Relaxed structures: Al4N3P

One point defect at a time was put into Al4N3P: N-on-P antisite; Ar interstitial; H interstitial. The perfect cell has 64 atoms. Its lattice was held, and the atoms relaxed.

Al4N3P (P-43m), relaxed in r2SCAN+D4:
{"group": "P-43m", "cell": {"a": 4.641}, "sites": [["Al", "4e", 0.2725, 0.2725, 0.2725], ["N", "3c", 0, 0.5, 0.5], ["P", "1a", 0, 0, 0]]}

A neutral N-on-P antisite in Al4N3P (P-43m), 64-atom cell, relaxed in r2SCAN:
{"group": "P-43m", "cell": {"a": 9.308}, "sites": [["Al", "4e", 0.1194, 0.1194, 0.8806], ["Al", "4e", 0.3637, 0.3637, 0.3637], ["Al", "12i", 0.1347, 0.3607, 0.6393], ["Al", "12i", 0.1359, 0.1359, 0.3629], ["N", "1a", 0, 0, 0], ["N", "12i", 0.0011, 0.2436, 0.2436], ["N", "12i", 0.249, 0.249, 0.5007], ["P", "1b", 0.5, 0.5, 0.5], ["P", "3c", 0, 0.5, 0.5], ["P", "3d", 0, 0, 0.5]]}

A neutral N-on-P antisite in Al4N3P (P-43m), 64-atom cell, relaxed in PBEsol:
{"group": "P-43m", "cell": {"a": 9.313}, "sites": [["Al", "4e", 0.1195, 0.1195, 0.8805], ["Al", "4e", 0.3631, 0.3631, 0.3631], ["Al", "12i", 0.1349, 0.3602, 0.6398], ["Al", "12i", 0.1365, 0.1365, 0.3625], ["N", "1a", 0, 0, 0], ["N", "12i", 0.0009, 0.2435, 0.2435], ["N", "12i", 0.2491, 0.2491, 0.5007], ["P", "1b", 0.5, 0.5, 0.5], ["P", "3c", 0, 0.5, 0.5], ["P", "3d", 0, 0, 0.5]]}

A neutral N-on-P antisite in Al4N3P (P-43m), 64-atom cell, relaxed in r2SCAN+D4:
{"group": "P-43m", "cell": {"a": 9.282}, "sites": [["Al", "4e", 0.1194, 0.1194, 0.8806], ["Al", "4e", 0.3636, 0.3636, 0.3636], ["Al", "12i", 0.1347, 0.3607, 0.6393], ["Al", "12i", 0.136, 0.136, 0.3629], ["N", "1a", 0, 0, 0], ["N", "12i", 0.0011, 0.2436, 0.2436], ["N", "12i", 0.249, 0.249, 0.5007], ["P", "1b", 0.5, 0.5, 0.5], ["P", "3c", 0, 0.5, 0.5], ["P", "3d", 0, 0, 0.5]]}

A neutral Ar interstitial in Al4N3P (P-43m), 64-atom cell, relaxed in r2SCAN:
{"group": "P-42m", "cell": {"a": 9.308, "c": 9.308}, "sites": [["Al", "4n", 0.1329, 0.1329, 0.2724], ["Al", "4n", 0.1355, 0.1355, 0.8253], ["Al", "4n", 0.3843, 0.3843, 0.8672], ["Al", "4n", 0.386, 0.386, 0.3655], ["Al", "8o", 0.1133, 0.4035, 0.137], ["Al", "8o", 0.1181, 0.3919, 0.6254], ["Ar", "1c", 0, 0, 0.5], ["N", "1b", 0.5, 0.5, 0.5], ["N", "1d", 0.5, 0.5, 0], ["N", "2e", 0, 0.5, 0], ["N", "2f", 0, 0.5, 0.5], ["N", "2g", 0, 0, 0.1965], ["N", "8o", 0.0088, 0.2854, 0.754], ["N", "8o", 0.2559, 0.4946, 0.7485], ["P", "4n", 0.2352, 0.2352, 0.4807], ["P", "4n", 0.242, 0.242, 0.0135]]}

A neutral Ar interstitial in Al4N3P (P-43m), 64-atom cell, relaxed in PBEsol:
{"group": "P-42m", "cell": {"a": 9.313, "c": 9.313}, "sites": [["Al", "4n", 0.1333, 0.1333, 0.2707], ["Al", "4n", 0.1363, 0.1363, 0.8256], ["Al", "4n", 0.3843, 0.3843, 0.8674], ["Al", "4n", 0.3859, 0.3859, 0.3657], ["Al", "8o", 0.1135, 0.4047, 0.1377], ["Al", "8o", 0.1186, 0.392, 0.6249], ["Ar", "1c", 0, 0, 0.5], ["N", "1b", 0.5, 0.5, 0.5], ["N", "1d", 0.5, 0.5, 0], ["N", "2e", 0, 0.5, 0], ["N", "2f", 0, 0.5, 0.5], ["N", "2g", 0, 0, 0.195], ["N", "8o", 0.0094, 0.2858, 0.7542], ["N", "8o", 0.2563, 0.4941, 0.748], ["P", "4n", 0.2341, 0.2341, 0.4797], ["P", "4n", 0.2422, 0.2422, 0.015]]}

A neutral Ar interstitial in Al4N3P (P-43m), 64-atom cell, relaxed in r2SCAN+D4:
{"group": "P-42m", "cell": {"a": 9.282, "c": 9.282}, "sites": [["Al", "4n", 0.133, 0.133, 0.2717], ["Al", "4n", 0.1357, 0.1357, 0.8254], ["Al", "4n", 0.3843, 0.3843, 0.8673], ["Al", "4n", 0.386, 0.386, 0.3655], ["Al", "8o", 0.1133, 0.4039, 0.1372], ["Al", "8o", 0.1182, 0.3919, 0.6253], ["Ar", "1c", 0, 0, 0.5], ["N", "1b", 0.5, 0.5, 0.5], ["N", "1d", 0.5, 0.5, 0], ["N", "2e", 0, 0.5, 0], ["N", "2f", 0, 0.5, 0.5], ["N", "2g", 0, 0, 0.1955], ["N", "8o", 0.009, 0.2856, 0.754], ["N", "8o", 0.2561, 0.4944, 0.7484], ["P", "4n", 0.2349, 0.2349, 0.4803], ["P", "4n", 0.242, 0.242, 0.0139]]}

A neutral H interstitial in Al4N3P (P-43m), 64-atom cell, relaxed in r2SCAN:
65
Lattice="9.3076 0 0 0 9.3076 0 0 0 9.3076" pbc="T T T"
P 9.208 0.132 0.043
Al 3.393 1.301 1.23
Al 5.977 3.363 1.239
Al 8.04 5.947 1.23
Al 3.384 5.956 1.232
Al 1.263 8.077 1.226
Al 1.316 3.404 1.257
Al 5.936 8.024 1.257
Al 8.389 0.951 1.941
N 2.35 0.014 2.291
N 4.658 2.344 2.289
N 2.339 4.698 2.293
N 6.996 4.682 2.289
N 0.019 6.99 2.291
N 4.642 7.001 2.293
N 0.152 2.38 2.43
N 6.96 9.188 2.43
Al 3.398 3.421 3.336
Al 5.919 5.942 3.336
Al 1.434 1.308 3.43
Al 5.92 1.317 3.36
Al 8.023 3.42 3.36
Al 1.291 5.947 3.355
Al 8.032 7.906 3.43
Al 3.393 8.05 3.355
P 0.001 0.032 4.554
P 4.64 0.035 4.635
P 4.644 4.697 4.618
P 9.305 4.701 4.635
N 2.323 7.017 4.636
N 2.37 2.377 4.67
N 6.984 2.356 4.651
N 6.963 6.97 4.67
Al 3.364 1.298 5.916
Al 8.045 1.295 5.885
Al 1.293 3.434 5.894
Al 5.91 3.43 5.89
Al 3.377 5.963 5.903
Al 8.042 5.976 5.916
Al 5.906 8.047 5.894
Al 1.264 8.076 5.892
N 6.986 0.009 6.919
N 0.023 2.354 6.919
N 4.601 2.374 6.915
N 6.966 4.739 6.915
N 2.288 0.032 6.98
N 2.322 4.709 6.963
N 4.631 7.018 6.963
N 0 7.052 6.98
Al 5.843 1.282 7.858
Al 8.058 3.497 7.858
Al 1.258 1.323 8.034
Al 3.378 3.432 8.007
Al 1.257 5.958 8.028
Al 5.908 5.962 8.007
Al 3.382 8.083 8.028
Al 8.017 8.083 8.034
N 6.887 2.453 8.975
P 4.703 0.037 9.284
H 7.586 1.754 9.264
N 2.338 2.355 9.27
P 9.303 4.637 9.284
P 4.677 4.663 9.298
N 2.311 7.029 9.278
N 6.985 7.002 9.27

A neutral H interstitial in Al4N3P (P-43m), 64-atom cell, relaxed in PBEsol:
65
Lattice="9.3127 0 0 0 9.3127 0 0 0 9.3127" pbc="T T T"
P 9.194 0.151 0.051
Al 3.4 1.304 1.224
Al 5.982 3.364 1.229
Al 8.041 5.946 1.224
Al 3.379 5.966 1.23
Al 1.258 8.088 1.22
Al 1.317 3.405 1.257
Al 5.94 8.029 1.257
Al 8.442 0.904 2.012
N 2.353 0.018 2.286
N 4.67 2.344 2.286
N 2.34 4.701 2.291
N 7.001 4.675 2.286
N 0.014 6.992 2.286
N 4.644 7.005 2.291
N 0.156 2.392 2.442
N 6.954 9.189 2.442
Al 3.406 3.426 3.33
Al 5.92 5.939 3.33
Al 1.457 1.318 3.433
Al 5.915 1.308 3.365
Al 8.037 3.43 3.365
Al 1.293 5.953 3.35
Al 8.027 7.889 3.433
Al 3.393 8.052 3.35
P 9.309 0.036 4.529
P 4.631 0.033 4.644
N 6.989 2.356 4.636
P -0.001 4.714 4.644
P 4.645 4.7 4.623
N 2.321 7.024 4.634
N 2.38 2.388 4.677
N 6.958 6.965 4.677
Al 3.363 1.303 5.929
Al 8.048 1.298 5.879
Al 1.297 3.438 5.9
Al 5.917 3.428 5.89
Al 3.374 5.971 5.906
Al 8.042 5.982 5.929
Al 5.907 8.049 5.9
Al 1.263 8.082 5.886
N 6.995 0.01 6.915
N 0.022 2.35 6.915
N 4.608 2.38 6.919
N 6.966 4.737 6.919
N 2.279 0.034 6.981
N 2.323 4.716 6.966
N 4.629 7.022 6.966
N 9.312 7.067 6.981
Al 5.856 1.286 7.863
Al 8.059 3.489 7.863
Al 1.256 1.326 8.039
Al 3.378 3.436 8.008
Al 1.257 5.968 8.027
Al 5.909 5.967 8.008
Al 3.377 8.088 8.027
Al 8.019 8.089 8.039
N 6.896 2.449 8.998
P 4.708 0.035 9.281
H 7.603 1.743 9.307
N 2.341 2.357 9.274
P 9.31 4.638 9.281
P 4.676 4.669 9.303
N 2.307 7.038 9.28
N 6.988 7.004 9.274

A neutral H interstitial in Al4N3P (P-43m), 64-atom cell, relaxed in r2SCAN+D4:
65
Lattice="9.2816 0 0 0 9.2816 0 0 0 9.2816" pbc="T T T"
P 9.179 0.135 0.044
Al 3.384 1.298 1.226
Al 5.963 3.351 1.235
Al 3.374 5.94 1.228
Al 8.016 5.93 1.226
Al 1.259 8.055 1.222
Al 1.314 3.395 1.253
Al 5.919 8.001 1.253
Al 8.367 0.947 1.943
N 2.344 0.014 2.283
N 4.645 2.338 2.282
N 2.333 4.685 2.286
N 6.976 4.669 2.282
N 0.019 6.97 2.283
N 4.629 6.981 2.286
N 0.154 2.376 2.424
N 6.938 9.161 2.424
Al 5.903 1.313 3.35
Al 3.388 3.412 3.326
Al 8.001 3.411 3.35
Al 1.287 5.931 3.345
Al 5.902 5.926 3.326
Al 3.383 8.027 3.345
Al 1.432 1.305 3.419
Al 8.009 7.882 3.419
P 0 0.033 4.538
P 4.626 0.035 4.622
N 6.964 2.35 4.637
P 4.631 4.684 4.606
P 9.279 4.688 4.622
N 2.316 6.998 4.623
N 2.364 2.372 4.658
N 6.942 6.95 4.658
Al 3.354 1.295 5.901
Al 8.022 1.292 5.868
Al 1.29 3.425 5.878
Al 5.894 3.42 5.874
Al 3.367 5.947 5.887
Al 8.02 5.96 5.901
Al 5.889 8.024 5.878
Al 1.26 8.054 5.874
N 6.967 0.009 6.899
N 0.023 2.347 6.899
N 4.589 2.368 6.896
N 2.316 4.696 6.944
N 6.946 4.725 6.896
N 4.618 6.998 6.944
N 2.281 0.032 6.96
N 0 7.033 6.96
Al 5.829 1.279 7.837
Al 8.036 3.485 7.837
Al 1.254 1.319 8.011
Al 3.369 3.423 7.984
Al 1.253 5.943 8.005
Al 5.891 5.945 7.984
Al 3.371 8.061 8.005
Al 7.995 8.06 8.011
N 6.87 2.444 8.955
H 7.57 1.744 9.241
N 2.332 2.348 9.244
N 6.966 6.982 9.244
P 4.69 0.037 9.257
P 4.665 4.649 9.273
P 9.277 4.624 9.257
N 2.304 7.01 9.251
